Relaxed structures: BaPt4Ge12

In BaPt4Ge12, one Pt atom in 8 was replaced by Zn, Pd or Ag. All runs used one cell of 34 atoms, in which the atoms and the lattice relaxed.

BaPt4Ge12 (Im-3), relaxed in r2SCAN (our DFT code):
{"group": "Im-3", "cell": {"a": 8.718}, "sites": [["Ba", "2a", 0, 0, 0], ["Ge", "24g", 0, 0.1521, 0.3569], ["Pt", "8c", 0.25, 0.25, 0.25]]}

BaPt4Ge12 (Im-3), relaxed in PBEsol (our DFT code):
{"group": "Im-3", "cell": {"a": 8.672}, "sites": [["Ba", "2a", 0, 0, 0], ["Ge", "24g", 0, 0.1523, 0.3558], ["Pt", "8c", 0.25, 0.25, 0.25]]}

BaPt4Ge12 (Im-3), relaxed in r2SCAN+D3(BJ)+SOC (our DFT code):
{"group": "Im-3", "cell": {"a": 8.667}, "sites": [["Ba", "2a", 0, 0, 0], ["Ge", "24g", 0, 0.1518, 0.3567], ["Pt", "8c", 0.25, 0.25, 0.25]]}

BaPt4Ge12 (Im-3), relaxed in HISS (our DFT code):
{"group": "Im-3", "cell": {"a": 8.673}, "sites": [["Ba", "2a", 0, 0, 0], ["Ge", "24g", 0, 0.1537, 0.3574], ["Pt", "8c", 0.25, 0.25, 0.25]]}

BaPt4Ge12 (Im-3), relaxed in HSE06 (our DFT code):
{"group": "Im-3", "cell": {"a": 8.707}, "sites": [["Ba", "2a", 0, 0, 0], ["Ge", "24g", 0, 0.1536, 0.3567], ["Pt", "8c", 0.25, 0.25, 0.25]]}

BaPt4Ge12 (Im-3), relaxed in rev-vdW-DF2 (CP2K):
{"group": "Im-3", "cell": {"a": 8.849}, "sites": [["Ba", "2a", 0, 0, 0], ["Ge", "24g", 0, 0.1528, 0.3558], ["Pt", "8c", 0.25, 0.25, 0.25]]}

Zn substituting for Pt in BaPt4Ge12 (Im-3), 1 in 8, relaxed in r2SCAN (our DFT code):
{"group": "R-3", "cell": {"a": 12.286, "c": 15.256}, "sites": [["Ba", "6c", 0, 0, 0.2512], ["Ge", "18f", 0.0184, 0.1873, 0.081], ["Ge", "18f", 0.0216, 0.1946, 0.582], ["Ge", "18f", 0.0416, 0.5986, 0.3501], ["Ge", "18f", 0.0464, 0.5981, 0.85], ["Pt", "3a", 0, 0, 0], ["Pt", "9d", 0, 0.5, 0.5], ["Pt", "9e", 0, 0.5, 0], ["Zn", "3b", 0, 0, 0.5]]}

Zn substituting for Pt in BaPt4Ge12 (Im-3), 1 in 8, relaxed in PBEsol (our DFT code):
{"group": "R-3", "cell": {"a": 12.215, "c": 15.182}, "sites": [["Ba", "6c", 0, 0, 0.2509], ["Ge", "18f", 0.0182, 0.1867, 0.0811], ["Ge", "18f", 0.0209, 0.193, 0.5819], ["Ge", "18f", 0.0424, 0.5988, 0.3505], ["Ge", "18f", 0.0464, 0.5984, 0.8505], ["Pt", "3a", 0, 0, 0], ["Pt", "9d", 0, 0.5, 0.5], ["Pt", "9e", 0, 0.5, 0], ["Zn", "3b", 0, 0, 0.5]]}

Zn substituting for Pt in BaPt4Ge12 (Im-3), 1 in 8, relaxed in HISS (our DFT code):
{"group": "R-3", "cell": {"a": 12.172, "c": 15.333}, "sites": [["Ba", "6c", 0, 0, 0.2517], ["Ge", "18f", 0.0192, 0.1882, 0.0814], ["Ge", "18f", 0.0246, 0.1997, 0.5835], ["Ge", "18f", 0.0379, 0.5989, 0.3528], ["Ge", "18f", 0.0459, 0.5988, 0.852], ["Pt", "3a", 0, 0, 0], ["Pt", "9d", 0, 0.5, 0.5], ["Pt", "9e", 0, 0.5, 0], ["Zn", "3b", 0, 0, 0.5]]}

Zn substituting for Pt in BaPt4Ge12 (Im-3), 1 in 8, relaxed in HSE06 (our DFT code):
{"group": "R-3", "cell": {"a": 12.235, "c": 15.358}, "sites": [["Ba", "6c", 0, 0, 0.2517], ["Ge", "18f", 0.0184, 0.1874, 0.0814], ["Ge", "18f", 0.0235, 0.1981, 0.5831], ["Ge", "18f", 0.0388, 0.599, 0.3524], ["Ge", "18f", 0.0462, 0.5989, 0.8518], ["Pt", "3a", 0, 0, 0], ["Pt", "9d", 0, 0.5, 0.5], ["Pt", "9e", 0, 0.5, 0], ["Zn", "3b", 0, 0, 0.5]]}

Zn substituting for Pt in BaPt4Ge12 (Im-3), 1 in 8, relaxed in rev-vdW-DF2 (CP2K):
{"group": "R-3", "cell": {"a": 12.484, "c": 15.473}, "sites": [["Ba", "6c", 0, 0, 0.2511], ["Ge", "18f", 0.0173, 0.1861, 0.081], ["Ge", "18f", 0.0204, 0.1936, 0.5818], ["Ge", "18f", 0.0423, 0.5991, 0.3505], ["Ge", "18f", 0.0468, 0.5989, 0.8507], ["Pt", "3a", 0, 0, 0], ["Pt", "9d", 0, 0.5, 0.5], ["Pt", "9e", 0, 0.5, 0], ["Zn", "3b", 0, 0, 0.5]]}

Pd substituting for Pt in BaPt4Ge12 (Im-3), 1 in 8, relaxed in r2SCAN (our DFT code):
{"group": "R-3", "cell": {"a": 12.261, "c": 15.276}, "sites": [["Ba", "6c", 0, 0, 0.2503], ["Ge", "18f", 0.0189, 0.1877, 0.0812], ["Ge", "18f", 0.0194, 0.1896, 0.5809], ["Ge", "18f", 0.0426, 0.5981, 0.3502], ["Ge", "18f", 0.0444, 0.5975, 0.8499], ["Pd", "3b", 0, 0, 0.5], ["Pt", "3a", 0, 0, 0], ["Pt", "9d", 0, 0.5, 0.5], ["Pt", "9e", 0, 0.5, 0]]}

Pd substituting for Pt in BaPt4Ge12 (Im-3), 1 in 8, relaxed in PBEsol (our DFT code):
{"group": "R-3", "cell": {"a": 12.216, "c": 15.14}, "sites": [["Ba", "6c", 0, 0, 0.2501], ["Ge", "18f", 0.0181, 0.1868, 0.0813], ["Ge", "18f", 0.0182, 0.1876, 0.5808], ["Ge", "18f", 0.0438, 0.5986, 0.35], ["Ge", "18f", 0.0451, 0.5982, 0.8498], ["Pd", "3b", 0, 0, 0.5], ["Pt", "3a", 0, 0, 0], ["Pt", "9d", 0, 0.5, 0.5], ["Pt", "9e", 0, 0.5, 0]]}

Pd substituting for Pt in BaPt4Ge12 (Im-3), 1 in 8, relaxed in HISS (our DFT code):
{"group": "R-3", "cell": {"a": 12.148, "c": 15.317}, "sites": [["Ba", "6c", 0, 0, 0.2501], ["Ge", "18f", 0.0199, 0.1886, 0.0812], ["Ge", "18f", 0.0207, 0.1912, 0.5816], ["Ge", "18f", 0.0406, 0.5981, 0.3519], ["Ge", "18f", 0.0429, 0.5973, 0.8514], ["Pd", "3b", 0, 0, 0.5], ["Pt", "3a", 0, 0, 0], ["Pt", "9d", 0, 0.5, 0.5], ["Pt", "9e", 0, 0.5, 0]]}

Pd substituting for Pt in BaPt4Ge12 (Im-3), 1 in 8, relaxed in HSE06 (our DFT code):
{"group": "R-3", "cell": {"a": 12.202, "c": 15.356}, "sites": [["Ba", "6c", 0, 0, 0.2501], ["Ge", "18f", 0.0192, 0.188, 0.0812], ["Ge", "18f", 0.0198, 0.1898, 0.5813], ["Ge", "18f", 0.0412, 0.5982, 0.3517], ["Ge", "18f", 0.0432, 0.5976, 0.8513], ["Pd", "3b", 0, 0, 0.5], ["Pt", "3a", 0, 0, 0], ["Pt", "9d", 0, 0.5, 0.5], ["Pt", "9e", 0, 0.5, 0]]}

Pd substituting for Pt in BaPt4Ge12 (Im-3), 1 in 8, relaxed in rev-vdW-DF2 (CP2K):
{"group": "R-3", "cell": {"a": 12.473, "c": 15.442}, "sites": [["Ba", "6c", 0, 0, 0.2503], ["Ge", "18f", 0.0175, 0.1864, 0.0811], ["Ge", "18f", 0.0179, 0.1879, 0.5808], ["Ge", "18f", 0.0435, 0.5989, 0.3502], ["Ge", "18f", 0.0452, 0.5984, 0.8499], ["Pd", "3b", 0, 0, 0.5], ["Pt", "3a", 0, 0, 0], ["Pt", "9d", 0, 0.5, 0.5], ["Pt", "9e", 0, 0.5, 0]]}

Ag substituting for Pt in BaPt4Ge12 (Im-3), 1 in 8, relaxed in r2SCAN (our DFT code):
{"group": "R-3", "cell": {"a": 12.272, "c": 15.372}, "sites": [["Ag", "3b", 0, 0, 0.5], ["Ba", "6c", 0, 0, 0.2515], ["Ge", "18f", 0.0186, 0.187, 0.0817], ["Ge", "18f", 0.0239, 0.1996, 0.5843], ["Ge", "18f", 0.0398, 0.5982, 0.3514], ["Ge", "18f", 0.0469, 0.598, 0.8508], ["Pt", "3a", 0, 0, 0], ["Pt", "9d", 0, 0.5, 0.5], ["Pt", "9e", 0, 0.5, 0]]}

Ag substituting for Pt in BaPt4Ge12 (Im-3), 1 in 8, relaxed in PBEsol (our DFT code):
{"group": "R-3", "cell": {"a": 12.197, "c": 15.292}, "sites": [["Ag", "3b", 0, 0, 0.5], ["Ba", "6c", 0, 0, 0.2512], ["Ge", "18f", 0.0183, 0.1865, 0.0819], ["Ge", "18f", 0.0229, 0.1967, 0.5838], ["Ge", "18f", 0.0407, 0.5984, 0.3517], ["Ge", "18f", 0.0465, 0.5982, 0.8514], ["Pt", "3a", 0, 0, 0], ["Pt", "9d", 0, 0.5, 0.5], ["Pt", "9e", 0, 0.5, 0]]}

Ag substituting for Pt in BaPt4Ge12 (Im-3), 1 in 8, relaxed in r2SCAN+D3(BJ)+SOC (our DFT code):
{"group": "R-3", "cell": {"a": 12.2, "c": 15.276}, "sites": [["Ag", "3b", 0, 0, 0.5], ["Ba", "6c", 0, 0, 0.2516], ["Ge", "18f", 0.0186, 0.1869, 0.0818], ["Ge", "18f", 0.0236, 0.1986, 0.5841], ["Ge", "18f", 0.0402, 0.5982, 0.3512], ["Ge", "18f", 0.0469, 0.598, 0.8509], ["Pt", "3a", 0, 0, 0], ["Pt", "9d", 0, 0.5, 0.5], ["Pt", "9e", 0, 0.5, 0]]}

Ag substituting for Pt in BaPt4Ge12 (Im-3), 1 in 8, relaxed in HISS (our DFT code):
{"group": "R-3", "cell": {"a": 12.172, "c": 15.41}, "sites": [["Ag", "3b", 0, 0, 0.5], ["Ba", "6c", 0, 0, 0.2513], ["Ge", "18f", 0.0195, 0.1879, 0.0816], ["Ge", "18f", 0.0265, 0.2035, 0.5858], ["Ge", "18f", 0.0375, 0.5982, 0.3532], ["Ge", "18f", 0.0461, 0.5982, 0.8524], ["Pt", "3a", 0, 0, 0], ["Pt", "9d", 0, 0.5, 0.5], ["Pt", "9e", 0, 0.5, 0]]}

Ag substituting for Pt in BaPt4Ge12 (Im-3), 1 in 8, relaxed in HSE06 (our DFT code):
{"group": "R-3", "cell": {"a": 12.219, "c": 15.453}, "sites": [["Ag", "3b", 0, 0, 0.5], ["Ba", "6c", 0, 0, 0.2513], ["Ge", "18f", 0.019, 0.1874, 0.0817], ["Ge", "18f", 0.0253, 0.2013, 0.5851], ["Ge", "18f", 0.0383, 0.5984, 0.3531], ["Ge", "18f", 0.0459, 0.5984, 0.8525], ["Pt", "3a", 0, 0, 0], ["Pt", "9d", 0, 0.5, 0.5], ["Pt", "9e", 0, 0.5, 0]]}

Ag substituting for Pt in BaPt4Ge12 (Im-3), 1 in 8, relaxed in rev-vdW-DF2 (CP2K):
{"group": "R-3", "cell": {"a": 12.48, "c": 15.547}, "sites": [["Ag", "3b", 0, 0, 0.5], ["Ba", "6c", 0, 0, 0.2516], ["Ge", "18f", 0.0174, 0.1858, 0.0817], ["Ge", "18f", 0.0219, 0.1969, 0.5834], ["Ge", "18f", 0.0413, 0.5988, 0.3512], ["Ge", "18f", 0.0473, 0.5989, 0.8512], ["Pt", "3a", 0, 0, 0], ["Pt", "9d", 0, 0.5, 0.5], ["Pt", "9e", 0, 0.5, 0]]}
